Rb2Na2MgCd3Bi4 (Fmm2)

This crystal was built from RbNaMg2Bi2 (P4mm) by replacing 75% of the Mg by Cd in an ordered pattern.

Structure relaxed by r2SCAN in our DFT code. Relaxed separately: PBEsol (our DFT code) and the machine-learned potential PET-MAD-S 1.6.

Computing times, on virtual CPUs of a shared AMD EPYC server
Method | k-points | One run
r2SCAN (our DFT code) | 4×4×4 | 2.3 min on 1 CPU
PBEsol (our DFT code) | 4×4×4 | 1.7 min on 1 CPU
HSE06 (VASP) | 2×2×2 | not given
PET-MAD-S 1.6 | n/a | under 1 s on 1 CPU
One run is the wall time to compute the 12-atom cell from scratch, at fixed geometry with those k-points, plus any analysis of its bands, orbitals and charges, which differs between methods.

Spin-orbit coupling is left out of the properties listed below, though the crystal holds Bi.

data_Rb2Na2MgCd3Bi4
_symmetry_space_group_name_H-M 'Fmm2'
_symmetry_Int_Tables_number 42
_cell_length_a 9.593
_cell_length_b 9.606
_cell_length_c 17.811
_cell_angle_alpha 90
_cell_angle_beta 90
_cell_angle_gamma 90
loop_
_atom_site_label
_atom_site_fract_x
_atom_site_fract_y
_atom_site_fract_z
Na1 0 0.2597 0.4271
Cd1 0.25 0.25 0.0647
Cd2 0 0 0.0665
Mg1 0 0 0.5639
Rb1 0.2441 0 0.247
Bi1 0.2455 0 0.4573
Bi2 0 0.2548 0.1652

At 0 K, PBEsol finds no imaginary vibration at the zone centre. Its r2SCAN energy of mixing from RbNaMg2Bi2 and RbNaCd2Bi2 in the P4mm structure is −3 meV/atom.

Property | r2SCAN | PBEsol | PET-MAD-S 1.6
Band gap (eV) | 0.06 | 0.00 | n/a
Formation energy (eV/atom) | −0.416 | −0.311 | −0.419
Volume per atom (Å³) | 34.19 | 33.00 | 33.77
Bulk modulus (GPa) | 18 | 17 | 19
Shear modulus (GPa) | 9 | 8 | 11
Debye temperature from elasticity (K) | 126 | 122 | 139

The r2SCAN gap is so narrow that the bands may be crossed or inverted. The hybrid B1WC in the program VASP has no result, as it ends with partly filled bands, in which exact exchange at long range can trap a run.